Relaxed structures: TaMo5

A uniaxial stress strained TaMo5 along [100]. Positive strain is tensile. Indices refer to the conventional cell of the ordered crystal (P2/m). On the cubic axes of the simpler crystal in which Ta and Mo aren't told apart, [100] is of the type <110>. The atoms and the rest of the lattice relaxed, so that the only stress is the imposed one.

TaMo5 (started in P2/m), relaxed in r2SCAN-L (VASP):
{"group": "Cmmm", "cell": {"a": 4.499, "b": 9.558, "c": 4.506}, "sites": [["Mo", "2c", 0, 0.5, 0.5], ["Mo", "4i", 0, 0.331, 0], ["Mo", "4j", 0, 0.1682, 0.5], ["Ta", "2a", 0, 0, 0]]}

TaMo5 (P2/m), relaxed in HSE06 (our DFT code):
{"group": "P2/m", "cell": {"a": 4.479, "b": 4.453, "c": 5.248, "beta": 115.22}, "sites": [["Mo", "1e", 0.5, 0.5, 0], ["Mo", "2m", 0.3308, 0, 0.6611], ["Mo", "2n", 0.1684, 0.5, 0.3371], ["Ta", "1a", 0, 0, 0]]}

TaMo5 (P2/m), relaxed in WC (SIESTA):
{"group": "P2/m", "cell": {"a": 4.467, "b": 4.475, "c": 5.244, "beta": 115.16}, "sites": [["Mo", "1e", 0.5, 0.5, 0], ["Mo", "2m", 0.3314, 0, 0.6628], ["Mo", "2n", 0.168, 0.5, 0.336], ["Ta", "1a", 0, 0, 0]]}

TaMo5 (P2/m), -2% uniaxial strain along [100], relaxed in r2SCAN (our DFT code):
{"group": "P2/m", "cell": {"a": 4.393, "b": 4.531, "c": 5.261, "beta": 114.65}, "sites": [["Mo", "1e", 0.5, 0.5, 0], ["Mo", "2m", 0.3307, 0, 0.6615], ["Mo", "2n", 0.168, 0.5, 0.3359], ["Ta", "1a", 0, 0, 0]]}

TaMo5 (P2/m), -2% uniaxial strain along [100], relaxed in PBEsol (our DFT code) (doubtful: it relaxed to a cell whose proportions differ from the given one's by over 8%):
{"group": "P2/m", "cell": {"a": 4.364, "b": 4.5, "c": 5.226, "beta": 114.63}, "sites": [["Mo", "1e", 0.5, 0.5, 0], ["Mo", "2m", 0.331, 0, 0.6619], ["Mo", "2n", 0.1679, 0.5, 0.3358], ["Ta", "1a", 0, 0, 0]]}

TaMo5 (P2/m), -2% uniaxial strain along [100], relaxed in HSE06 (our DFT code):
{"group": "P2/m", "cell": {"a": 4.389, "b": 4.505, "c": 5.238, "beta": 114.65}, "sites": [["Mo", "1e", 0.5, 0.5, 0], ["Mo", "2m", 0.3305, 0, 0.6605], ["Mo", "2n", 0.1682, 0.5, 0.3365], ["Ta", "1a", 0, 0, 0]]}

TaMo5 (P2/m), -2% uniaxial strain along [100], relaxed in WC (SIESTA):
{"group": "P2/m", "cell": {"a": 4.378, "b": 4.515, "c": 5.244, "beta": 114.64}, "sites": [["Mo", "1e", 0.5, 0.5, 0], ["Mo", "2m", 0.3312, 0, 0.6623], ["Mo", "2n", 0.1678, 0.5, 0.3357], ["Ta", "1a", 0, 0, 0]]}

TaMo5 (P2/m), -1% uniaxial strain along [100], relaxed in r2SCAN (our DFT code):
{"group": "P2/m", "cell": {"a": 4.438, "b": 4.51, "c": 5.261, "beta": 114.92}, "sites": [["Mo", "1e", 0.5, 0.5, 0], ["Mo", "2m", 0.3308, 0, 0.6617], ["Mo", "2n", 0.1681, 0.5, 0.3361], ["Ta", "1a", 0, 0, 0]]}

TaMo5 (P2/m), -1% uniaxial strain along [100], relaxed in PBEsol (our DFT code) (doubtful: it relaxed to a cell whose proportions differ from the given one's by over 8%):
{"group": "P2/m", "cell": {"a": 4.408, "b": 4.48, "c": 5.226, "beta": 114.89}, "sites": [["Mo", "1e", 0.5, 0.5, 0], ["Mo", "2m", 0.3311, 0, 0.6622], ["Mo", "2n", 0.168, 0.5, 0.336], ["Ta", "1a", 0, 0, 0]]}

TaMo5 (P2/m), -1% uniaxial strain along [100], relaxed in HSE06 (our DFT code):
{"group": "P2/m", "cell": {"a": 4.434, "b": 4.477, "c": 5.243, "beta": 114.92}, "sites": [["Mo", "1e", 0.5, 0.5, 0], ["Mo", "2m", 0.3306, 0, 0.6608], ["Mo", "2n", 0.1683, 0.5, 0.3368], ["Ta", "1a", 0, 0, 0]]}

TaMo5 (P2/m), -1% uniaxial strain along [100], relaxed in WC (SIESTA):
{"group": "P2/m", "cell": {"a": 4.423, "b": 4.495, "c": 5.243, "beta": 114.9}, "sites": [["Mo", "1e", 0.5, 0.5, 0], ["Mo", "2m", 0.3313, 0, 0.6625], ["Mo", "2n", 0.1679, 0.5, 0.3358], ["Ta", "1a", 0, 0, 0]]}

TaMo5 (P2/m), +1% uniaxial strain along [100], relaxed in r2SCAN (our DFT code):
{"group": "Cmmm", "cell": {"a": 4.527, "b": 9.507, "c": 4.469}, "sites": [["Mo", "2c", 0, 0.5, 0.5], ["Mo", "4i", 0, 0.3311, 0], ["Mo", "4j", 0, 0.1683, 0.5], ["Ta", "2a", 0, 0, 0]]}

TaMo5 (P2/m), +1% uniaxial strain along [100], relaxed in PBEsol (our DFT code) (doubtful: it relaxed to a cell whose proportions differ from the given one's by over 8%):
{"group": "P2/m", "cell": {"a": 4.497, "b": 4.44, "c": 5.227, "beta": 115.4}, "sites": [["Mo", "1e", 0.5, 0.5, 0], ["Mo", "2m", 0.3313, 0, 0.6626], ["Mo", "2n", 0.1683, 0.5, 0.3364], ["Ta", "1a", 0, 0, 0]]}

TaMo5 (P2/m), +1% uniaxial strain along [100], relaxed in HSE06 (our DFT code):
{"group": "P2/m", "cell": {"a": 4.523, "b": 4.433, "c": 5.253, "beta": 115.5}, "sites": [["Mo", "1e", 0.5, 0.5, 0], ["Mo", "2m", 0.3304, 0, 0.6614], ["Mo", "2n", 0.1689, 0.5, 0.3374], ["Ta", "1a", 0, 0, 0]]}

TaMo5 (P2/m), +1% uniaxial strain along [100], relaxed in WC (SIESTA):
{"group": "P2/m", "cell": {"a": 4.512, "b": 4.455, "c": 5.244, "beta": 115.41}, "sites": [["Mo", "1e", 0.5, 0.5, 0], ["Mo", "2m", 0.3315, 0, 0.663], ["Mo", "2n", 0.1682, 0.5, 0.3362], ["Ta", "1a", 0, 0, 0]]}

TaMo5 (P2/m), +2% uniaxial strain along [100], relaxed in r2SCAN (our DFT code):
{"group": "P2/m", "cell": {"a": 4.572, "b": 4.45, "c": 5.267, "beta": 115.71}, "sites": [["Mo", "1e", 0.5, 0.5, 0], ["Mo", "2m", 0.3312, 0, 0.6624], ["Mo", "2n", 0.1684, 0.5, 0.3367], ["Ta", "1a", 0, 0, 0]]}

TaMo5 (P2/m), +2% uniaxial strain along [100], relaxed in PBEsol (our DFT code) (doubtful: it relaxed to a cell whose proportions differ from the given one's by over 8%):
{"group": "P2/m", "cell": {"a": 4.542, "b": 4.421, "c": 5.229, "beta": 115.66}, "sites": [["Mo", "1e", 0.5, 0.5, 0], ["Mo", "2m", 0.3314, 0, 0.6629], ["Mo", "2n", 0.1684, 0.5, 0.3366], ["Ta", "1a", 0, 0, 0]]}

TaMo5 (P2/m), +2% uniaxial strain along [100], relaxed in r2SCAN-L (VASP):
{"group": "P2/m", "cell": {"a": 4.589, "b": 4.468, "c": 5.285, "beta": 115.71}, "sites": [["Mo", "1e", 0.5, 0.5, 0], ["Mo", "2m", 0.3312, 0, 0.6625], ["Mo", "2n", 0.1685, 0.5, 0.3368], ["Ta", "1a", 0, 0, 0]]}

TaMo5 (P2/m), +2% uniaxial strain along [100], relaxed in HSE06 (our DFT code):
{"group": "P2/m", "cell": {"a": 4.568, "b": 4.415, "c": 5.255, "beta": 115.75}, "sites": [["Mo", "1e", 0.5, 0.5, 0], ["Mo", "2m", 0.3305, 0, 0.6616], ["Mo", "2n", 0.1691, 0.5, 0.3376], ["Ta", "1a", 0, 0, 0]]}

TaMo5 (P2/m), +2% uniaxial strain along [100], relaxed in WC (SIESTA):
{"group": "P2/m", "cell": {"a": 4.557, "b": 4.436, "c": 5.246, "beta": 115.65}, "sites": [["Mo", "1e", 0.5, 0.5, 0], ["Mo", "2m", 0.3315, 0, 0.6631], ["Mo", "2n", 0.1684, 0.5, 0.3364], ["Ta", "1a", 0, 0, 0]]}

TaMo5 (P2/m), +2% uniaxial strain along [100], other dimensions held, relaxed in r2SCAN (our DFT code):
{"group": "Cmmm", "cell": {"a": 4.572, "b": 9.524, "c": 4.489}, "sites": [["Mo", "2c", 0, 0.5, 0.5], ["Mo", "4i", 0, 0.3311, 0], ["Mo", "4j", 0, 0.1683, 0.5], ["Ta", "2a", 0, 0, 0]]}

TaMo5 (P2/m), +2% uniaxial strain along [100], other dimensions held, relaxed in PBEsol (our DFT code) (doubtful: it relaxed to a cell whose proportions differ from the given one's by over 8%):
{"group": "P2/m", "cell": {"a": 4.542, "b": 4.46, "c": 5.245, "beta": 115.59}, "sites": [["Mo", "1e", 0.5, 0.5, 0], ["Mo", "2m", 0.3313, 0, 0.6627], ["Mo", "2n", 0.1684, 0.5, 0.3365], ["Ta", "1a", 0, 0, 0]]}

TaMo5 (P2/m), +2% uniaxial strain along [100], other dimensions held, relaxed in HSE06 (our DFT code):
{"group": "P2/m", "cell": {"a": 4.568, "b": 4.453, "c": 5.268, "beta": 115.66}, "sites": [["Mo", "1e", 0.5, 0.5, 0], ["Mo", "2m", 0.331, 0, 0.6614], ["Mo", "2n", 0.1685, 0.5, 0.3375], ["Ta", "1a", 0, 0, 0]]}

TaMo5 (P2/m), +2% uniaxial strain along [100], other dimensions held, relaxed in WC (SIESTA):
{"group": "P2/m", "cell": {"a": 4.557, "b": 4.475, "c": 5.263, "beta": 115.6}, "sites": [["Mo", "1e", 0.5, 0.5, 0], ["Mo", "2m", 0.3315, 0, 0.663], ["Mo", "2n", 0.1683, 0.5, 0.3363], ["Ta", "1a", 0, 0, 0]]}
